Relaxed structures: Hf3CSb

Films of Hf3CSb with (100) faces were cut to different thicknesses. Each has the bulk's composition, and bare surfaces. Indices refer to the conventional cell of the ordered crystal (Cmcm). The in-plane lattice was held at the bulk's, and all atoms relaxed.

The (100) surface of Hf3CSb (Cmcm), 3.5 Å film, relaxed in r2SCAN:
20
Lattice="11.4881 0 0 0 8.8819 0 0 0 14.7426" pbc="T T F"
Sb 3.139 2.22 6.135
Sb 8.349 6.661 6.135
Hf 9.559 0.544 6.275
Hf 9.559 3.897 6.275
Hf 1.929 4.985 6.275
Hf 1.929 8.338 6.275
C 0 0 6.802
C 0 4.441 6.802
Hf 0.327 2.22 7.329
Hf 11.161 6.661 7.329
Hf 6.071 2.22 7.414
Hf 5.417 6.661 7.414
C 5.744 0 7.94
C 5.744 4.441 7.94
Hf 3.815 0.544 8.467
Hf 3.815 3.897 8.467
Hf 7.673 4.985 8.467
Hf 7.673 8.338 8.467
Sb 8.883 2.22 8.607
Sb 2.605 6.661 8.607

The (100) surface of Hf3CSb (Cmcm), 3.5 Å film, relaxed in PBEsol:
20
Lattice="11.4265 0 0 0 8.8392 0 0 0 14.7426" pbc="T T F"
Sb 3.112 2.21 6.146
Sb 8.315 6.629 6.146
Hf 9.505 0.547 6.3
Hf 9.505 3.872 6.3
Hf 1.921 4.967 6.3
Hf 1.921 8.292 6.3
C 0 0 6.851
C 0 4.42 6.851
Hf 0.338 2.21 7.354
Hf 6.052 2.21 7.388
Hf 5.375 6.629 7.388
Hf 11.088 6.629 7.354
C 5.713 0 7.892
C 5.713 4.42 7.892
Hf 3.792 0.547 8.443
Hf 3.792 3.872 8.443
Hf 7.635 4.967 8.443
Hf 7.635 8.292 8.443
Sb 8.825 2.21 8.597
Sb 2.601 6.629 8.597

The (100) surface of Hf3CSb (Cmcm), 5.2 Å film, relaxed in r2SCAN:
30
Lattice="11.4881 0 0 0 8.8819 0 0 0 16.4853" pbc="T T F"
Sb 2.849 2.22 6.096
Sb 8.64 6.661 6.096
Hf 5.956 2.22 6.534
Hf 5.533 6.661 6.534
C 5.744 0 6.722
Hf 10.068 0.389 6.662
Hf 10.068 4.052 6.662
C 5.744 4.441 6.722
Hf 1.42 4.83 6.662
Hf 1.42 8.493 6.662
C 0 0 8.243
Hf 4.219 0.431 8.243
Hf 0.706 2.22 8.243
Sb 8.402 2.22 8.243
Hf 4.219 4.01 8.243
C 0 4.441 8.243
Hf 7.269 4.872 8.243
Sb 3.086 6.661 8.243
Hf 10.782 6.661 8.243
Hf 7.269 8.451 8.243
C 5.744 0 9.763
Hf 10.068 0.389 9.824
Hf 10.068 4.052 9.824
C 5.744 4.441 9.763
Hf 1.42 4.83 9.824
Hf 1.42 8.493 9.824
Hf 5.956 2.22 9.951
Hf 5.533 6.661 9.951
Sb 2.849 2.22 10.39
Sb 8.64 6.661 10.39

The (100) surface of Hf3CSb (Cmcm), 5.2 Å film, relaxed in PBEsol:
30
Lattice="11.4265 0 0 0 8.8392 0 0 0 16.4853" pbc="T T F"
Sb 2.831 2.21 6.125
Sb 8.596 6.629 6.125
Hf 5.943 2.21 6.552
Hf 5.483 6.629 6.552
C 5.713 0 6.729
Hf 10.001 0.383 6.685
Hf 10.001 4.037 6.685
C 5.713 4.42 6.729
Hf 1.425 4.802 6.685
Hf 1.425 8.456 6.685
C 0 0 8.243
Hf 4.193 0.433 8.243
Hf 0.687 2.21 8.243
Sb 8.356 2.21 8.243
Hf 4.193 3.987 8.243
C 0 4.42 8.243
Hf 7.234 4.852 8.243
Sb 3.07 6.629 8.243
Hf 10.74 6.629 8.243
Hf 7.234 8.406 8.243
C 5.713 0 9.756
Hf 10.001 0.383 9.8
Hf 10.001 4.037 9.8
C 5.713 4.42 9.756
Hf 1.425 4.802 9.8
Hf 1.425 8.456 9.8
Hf 5.943 2.21 9.934
Hf 5.483 6.629 9.934
Sb 2.831 2.21 10.36
Sb 8.596 6.629 10.36

The (100) surface of Hf3CSb (Cmcm), 7.0 Å film, relaxed in r2SCAN:
40
Lattice="11.4881 0 0 0 8.8819 0 0 0 18.2279" pbc="T T F"
Sb 2.873 2.22 6.155
Sb 8.615 6.661 6.155
Hf 10.096 0.307 6.601
Hf 5.923 2.22 6.574
Hf 10.096 4.134 6.601
Hf 1.393 4.748 6.601
Hf 5.565 6.661 6.574
Hf 1.393 8.575 6.601
C 5.744 0 6.773
C 5.744 4.441 6.773
Sb 8.47 2.22 7.97
Sb 3.018 6.661 7.97
Hf 0.611 2.22 8.164
Hf 10.877 6.661 8.164
C 0 0 8.272
Hf 4.264 0.433 8.286
Hf 4.264 4.008 8.286
C 0 4.441 8.272
Hf 7.224 4.874 8.286
Hf 7.224 8.449 8.286
Hf 10.009 0.433 9.942
Hf 10.009 4.008 9.942
Hf 1.48 4.874 9.942
Hf 1.48 8.449 9.942
C 5.744 0 9.956
C 5.744 4.441 9.956
Hf 6.355 2.22 10.064
Hf 5.133 6.661 10.064
Sb 2.726 2.22 10.258
Sb 8.762 6.661 10.258
C 0 0 11.455
C 0 4.441 11.455
Hf 4.352 0.307 11.627
Hf 4.352 4.134 11.627
Hf 7.137 4.748 11.627
Hf 7.137 8.575 11.627
Hf 0.179 2.22 11.654
Hf 11.309 6.661 11.654
Sb 8.618 2.22 12.073
Sb 2.871 6.661 12.073

The (100) surface of Hf3CSb (Cmcm), 7.0 Å film, relaxed in PBEsol:
40
Lattice="11.4265 0 0 0 8.8392 0 0 0 18.2279" pbc="T T F"
Sb 2.847 2.21 6.204
Sb 8.579 6.629 6.204
Hf 10.035 0.305 6.647
Hf 5.902 2.21 6.586
Hf 10.035 4.114 6.647
Hf 1.392 4.725 6.647
Hf 5.524 6.629 6.586
Hf 1.392 8.534 6.647
C 5.713 0 6.766
C 5.713 4.42 6.766
Sb 8.428 2.21 7.994
Sb 2.999 6.629 7.994
Hf 0.58 2.21 8.198
Hf 10.846 6.629 8.198
C 0 0 8.291
Hf 4.241 0.437 8.286
Hf 4.241 3.982 8.286
C 0 4.42 8.291
Hf 7.185 4.857 8.286
Hf 7.185 8.402 8.286
C 5.713 0 9.937
Hf 9.955 0.437 9.942
Hf 9.955 3.982 9.942
C 5.713 4.42 9.937
Hf 1.472 4.857 9.942
Hf 1.472 8.402 9.942
Hf 6.294 2.21 10.03
Hf 5.133 6.629 10.03
Sb 2.715 2.21 10.234
Sb 8.712 6.629 10.234
C 0 0 11.462
C 0 4.42 11.462
Hf 4.322 0.305 11.581
Hf 0.189 2.21 11.642
Hf 4.322 4.114 11.581
Hf 7.105 4.725 11.581
Hf 11.237 6.629 11.642
Hf 7.105 8.534 11.581
Sb 8.561 2.21 12.024
Sb 2.866 6.629 12.024
